Relaxed structures: Ag2GeSSe2

Biaxial strain was applied to Ag2GeSSe2 in the (001) plane. Positive strain is tensile. Indices refer to the conventional cell of the ordered crystal (Cmc21). The atoms and the rest of the lattice relaxed, so that the only stress is the imposed one.

Ag2GeSSe2 (Cmc21), relaxed in HSE06 (VASP):
{"group": "Cmc2_1", "cell": {"a": 12.454, "b": 7.244, "c": 6.575}, "sites": [["Ag", "8b", 0.1465, 0.1562, 0.4974], ["Ge", "4a", 0, 0.346, 0.9791], ["S", "4a", 0, 0.3646, 0.3388], ["Se", "8b", 0.1579, 0.1965, 0.8955]]}

Ag2GeSSe2 (Cmc21), relaxed in PBEsol (VASP):
{"group": "Cmc2_1", "cell": {"a": 12.127, "b": 7.103, "c": 6.578}, "sites": [["Ag", "8b", 0.1431, 0.1631, 0.5018], ["Ge", "4a", 0, 0.3403, 0.9777], ["S", "4a", 0, 0.3614, 0.3391], ["Se", "8b", 0.1634, 0.1861, 0.8917]]}

Ag2GeSSe2 (Cmc21), -2.4% biaxial strain in the (001) plane, relaxed in HSE06 (VASP):
{"group": "Cmc2_1", "cell": {"a": 12.154, "b": 7.071, "c": 6.713}, "sites": [["Ag", "8b", 0.1433, 0.1597, 0.5063], ["Ge", "4a", 0, 0.3456, 0.9761], ["S", "4a", 0, 0.3634, 0.3303], ["Se", "8b", 0.1606, 0.193, 0.8923]]}

Ag2GeSSe2 (Cmc21), -2.4% biaxial strain in the (001) plane, relaxed in PBEsol (VASP):
{"group": "Cmc2_1", "cell": {"a": 11.836, "b": 6.932, "c": 6.725}, "sites": [["Ag", "8b", 0.1383, 0.1641, 0.4878], ["Ge", "4a", 0, 0.3404, 0.0263], ["S", "4a", 0, 0.3608, 0.6711], ["Se", "8b", 0.1666, 0.1842, 0.1116]]}

Ag2GeSSe2 (Cmc21), -2.4% biaxial strain in the (001) plane, relaxed in r2SCAN (VASP):
{"group": "Cmc2_1", "cell": {"a": 11.981, "b": 7.052, "c": 6.746}, "sites": [["Ag", "8b", 0.1377, 0.1578, 0.4899], ["Ge", "4a", 0, 0.3441, 0.0258], ["S", "4a", 0, 0.3635, 0.6724], ["Se", "8b", 0.1638, 0.1912, 0.1091]]}

Ag2GeSSe2 (Cmc21), -1.2% biaxial strain in the (001) plane, relaxed in HSE06 (VASP):
{"group": "Cmc2_1", "cell": {"a": 12.304, "b": 7.158, "c": 6.643}, "sites": [["Ag", "8b", 0.1449, 0.158, 0.5017], ["Ge", "4a", 0, 0.3457, 0.9777], ["S", "4a", 0, 0.364, 0.3348], ["Se", "8b", 0.1592, 0.1947, 0.8939]]}

Ag2GeSSe2 (Cmc21), -1.2% biaxial strain in the (001) plane, relaxed in PBEsol (VASP):
{"group": "Cmc2_1", "cell": {"a": 11.981, "b": 7.018, "c": 6.65}, "sites": [["Ag", "8b", 0.1409, 0.1635, 0.4933], ["Ge", "4a", 0, 0.3403, 0.024], ["S", "4a", 0, 0.3611, 0.6657], ["Se", "8b", 0.1649, 0.1852, 0.1101]]}

Ag2GeSSe2 (Cmc21), -1.2% biaxial strain in the (001) plane, relaxed in r2SCAN (VASP):
{"group": "Cmc2_1", "cell": {"a": 12.128, "b": 7.139, "c": 6.67}, "sites": [["Ag", "8b", 0.1396, 0.1564, 0.4949], ["Ge", "4a", 0, 0.344, 0.0242], ["S", "4a", 0, 0.3641, 0.6675], ["Se", "8b", 0.1624, 0.1928, 0.1074]]}

Ag2GeSSe2 (Cmc21), +1.2% biaxial strain in the (001) plane, relaxed in HSE06 (VASP):
{"group": "Cmc2_1", "cell": {"a": 12.602, "b": 7.332, "c": 6.507}, "sites": [["Ag", "8b", 0.1477, 0.1538, 0.4932], ["Ge", "4a", 0, 0.3466, 0.9805], ["S", "4a", 0, 0.3652, 0.3427], ["Se", "8b", 0.1567, 0.1985, 0.897]]}

Ag2GeSSe2 (Cmc21), +1.2% biaxial strain in the (001) plane, relaxed in PBEsol (VASP):
{"group": "Cmc2_1", "cell": {"a": 12.272, "b": 7.188, "c": 6.507}, "sites": [["Ag", "8b", 0.1451, 0.1628, 0.4972], ["Ge", "4a", 0, 0.3403, 0.9789], ["S", "4a", 0, 0.3617, 0.3434], ["Se", "8b", 0.162, 0.1869, 0.8936]]}

Ag2GeSSe2 (Cmc21), +1.2% biaxial strain in the (001) plane, relaxed in r2SCAN (VASP):
{"group": "Cmc2_1", "cell": {"a": 12.423, "b": 7.312, "c": 6.52}, "sites": [["Ag", "8b", 0.1433, 0.1527, 0.4951], ["Ge", "4a", 0, 0.3443, 0.9796], ["S", "4a", 0, 0.365, 0.3421], ["Se", "8b", 0.1596, 0.1963, 0.8959]]}

Ag2GeSSe2 (Cmc21), +2.4% biaxial strain in the (001) plane, relaxed in HSE06 (VASP):
{"group": "Cmc2_1", "cell": {"a": 12.752, "b": 7.419, "c": 6.435}, "sites": [["Ag", "8b", 0.1494, 0.1504, 0.4894], ["Ge", "4a", 0, 0.3475, 0.9816], ["S", "4a", 0, 0.3656, 0.3464], ["Se", "8b", 0.1555, 0.2011, 0.8985]]}

Ag2GeSSe2 (Cmc21), +2.4% biaxial strain in the (001) plane, relaxed in PBEsol (VASP):
{"group": "Cmc2_1", "cell": {"a": 12.418, "b": 7.273, "c": 6.434}, "sites": [["Ag", "8b", 0.1468, 0.1619, 0.4926], ["Ge", "4a", 0, 0.3405, 0.9799], ["S", "4a", 0, 0.362, 0.3475], ["Se", "8b", 0.1608, 0.188, 0.8955]]}

Ag2GeSSe2 (Cmc21), +2.4% biaxial strain in the (001) plane, relaxed in r2SCAN (VASP):
{"group": "Cmc2_1", "cell": {"a": 12.57, "b": 7.399, "c": 6.444}, "sites": [["Ag", "8b", 0.1449, 0.1497, 0.4908], ["Ge", "4a", 0, 0.3453, 0.9807], ["S", "4a", 0, 0.3649, 0.3463], ["Se", "8b", 0.1584, 0.1988, 0.8976]]}

Ag2GeSSe2 (Cmc21), +2.4% biaxial strain in the (001) plane, other dimensions held, relaxed in HSE06 (VASP):
{"group": "Cmc2_1", "cell": {"a": 12.752, "b": 7.419, "c": 6.576}, "sites": [["Ag", "8b", 0.149, 0.154, 0.4946], ["Ge", "4a", 0, 0.3475, 0.9794], ["S", "4a", 0, 0.3667, 0.3407], ["Se", "8b", 0.1551, 0.1985, 0.8973]]}

Ag2GeSSe2 (Cmc21), +2.4% biaxial strain in the (001) plane, other dimensions held, relaxed in PBEsol (VASP):
{"group": "Cmc2_1", "cell": {"a": 12.418, "b": 7.273, "c": 6.578}, "sites": [["Ag", "8b", 0.1476, 0.1646, 0.4966], ["Ge", "4a", 0, 0.3412, 0.9799], ["S", "4a", 0, 0.3617, 0.3444], ["Se", "8b", 0.1601, 0.1862, 0.8931]]}

Ag2GeSSe2 (Cmc21), +2.4% biaxial strain in the (001) plane, other dimensions held, relaxed in r2SCAN (VASP):
{"group": "Cmc2_1", "cell": {"a": 12.57, "b": 7.399, "c": 6.593}, "sites": [["Ag", "8b", 0.1456, 0.155, 0.4953], ["Ge", "4a", 0, 0.3449, 0.9796], ["S", "4a", 0, 0.3661, 0.3416], ["Se", "8b", 0.1577, 0.1951, 0.896]]}
